ZrV3CN3 (Amm2)

This crystal was derived from ZrNb3CN3 (Amm2; itself made from NbN by substitution) by replacing Nb by V.

Structure relaxed by r2SCAN in our DFT code. Also run on that structure: the hybrid HSE06 (our DFT code). Relaxed separately: PBEsol (our DFT code) and the machine-learned potential PET-OMAD-S.

Computing times, on virtual CPUs of a shared AMD EPYC server
Method | k-points | One run
r2SCAN (our DFT code) | 12×7×7 | 63 s on 1 CPU
r2SCAN (GPAW) | 12×7×7 | not given
PBEsol (our DFT code) | 12×7×7 | 40 s on 1 CPU
TM (VASP) | 12×7×7 | not given
rSCAN (VASP) | 12×7×7 | not given
HSE06 (our DFT code) | 10×6×6 | 56 s on 4 CPUs
PET-OMAD-S | n/a | under 1 s on 1 CPU
One run is the wall time to compute the 8-atom cell from scratch, at fixed geometry with those k-points, plus any analysis of its bands, orbitals and charges, which differs between methods.

The formation energy's elemental references include diamond-cubic C. HSE06 tends to make a metal's bands too wide and its moments too large, so a GGA is often nearer to measurement. The density of states is a broadened average over interpolated bands, and can be 20% or more from the value at the Fermi level itself.

The crystal is orthorhombic (Amm2). Its primitive cell in extended XYZ format, in Å:
8
Lattice="3.0335 0 0 0 4.2483 3.0087 0 -4.2483 3.0087" pbc="T T T"
C 0 0 2.965
N 0 0 0.121
N 1.517 2.042 1.457
N 1.517 -2.042 1.457
Zr 1.517 0 4.596
V 0 -1.946 2.931
V 0 1.946 2.931
V 1.517 0 1.594

Property | Method and value
Formation energy (eV/atom) | r2SCAN gives −1.136, PBEsol gives −1.110, PET-OMAD-S gives −1.151
Volume per atom (Å³) | r2SCAN gives 9.69, PBEsol gives 9.48, PET-OMAD-S gives 9.44
Density of states at E_F (states/eV per atom) | r2SCAN gives 0.41, HSE06 gives 0.24, PBEsol gives 0.47
Highest phonon at Γ (cm⁻¹) | PBEsol gives 742, PET-OMAD-S gives 749

It has no band gap in r2SCAN, and the states at the Fermi level are mainly V d. It has none in HSE06 either.

At 0 K, PBEsol finds it unstable, with imaginary vibration at the zone centre (down to 58i cm⁻¹).